Relaxed structures: Cu

Films of Cu with (110) faces were cut to different thicknesses. Each has the bulk's composition, and bare surfaces. The in-plane lattice was held at the bulk's, and all atoms relaxed.

The (110) surface of Cu (Fm-3m), 5.0 Å film, relaxed in LDA (VASP):
4
Lattice="2.4931 0 0 0 3.5257 0 0 0 16.7306" pbc="T T F"
Cu 1.247 1.763 6.593
Cu 0 0 7.687
Cu 1.247 1.763 9.044
Cu 0 0 10.137

The (110) surface of Cu (Fm-3m), 6.2 Å film, relaxed in LDA (VASP):
5
Lattice="2.4931 0 0 0 3.5257 0 0 0 17.9741" pbc="T T F"
Cu 1.247 1.763 6.587
Cu 0 0 7.709
Cu 1.247 1.763 8.987
Cu 0 0 10.265
Cu 1.247 1.763 11.387

The (110) surface of Cu (Fm-3m), 7.5 Å film, relaxed in LDA (VASP):
6
Lattice="2.4931 0 0 0 3.5257 0 0 0 19.2176" pbc="T T F"
Cu 1.247 1.763 6.579
Cu 0 0 7.694
Cu 1.247 1.763 9.005
Cu 0 0 10.213
Cu 1.247 1.763 11.523
Cu 0 0 12.639

The (110) surface of Cu (Fm-3m), 8.7 Å film, relaxed in LDA (VASP):
7
Lattice="2.4931 0 0 0 3.5257 0 0 0 20.4611" pbc="T T F"
Cu 1.247 1.763 6.577
Cu 0 0 7.698
Cu 1.247 1.763 8.994
Cu 0 0 10.231
Cu 1.247 1.763 11.467
Cu 0 0 12.763
Cu 1.247 1.763 13.884
